Relaxed structures: ZrTi3V8N4

In ZrTi3V8N4, every Zr atom was replaced by Cr or Hf. Each began in the structure of ZrTi3V8N4, and the atoms and the lattice relaxed within its symmetry.

HfTi3V8N4 (I4mm), relaxed in PBEsol (Quantum ESPRESSO):
{"group": "I4mm", "cell": {"a": 4.301, "c": 20.237}, "sites": [["Hf", "2a", 0, 0, 0.8021], ["N", "2a", 0, 0, 0.1975], ["N", "2a", 0, 0, 0.6963], ["N", "4b", 0, 0.5, 0.3017], ["Ti", "2a", 0, 0, 0.2986], ["Ti", "4b", 0, 0.5, 0.1989], ["V", "2a", 0, 0, 0.1026], ["V", "2a", 0, 0, 0.4641], ["V", "2a", 0, 0, 0.6019], ["V", "2a", 0, 0, 0.9631], ["V", "4b", 0, 0.5, 0.0372], ["V", "4b", 0, 0.5, 0.3991]]}
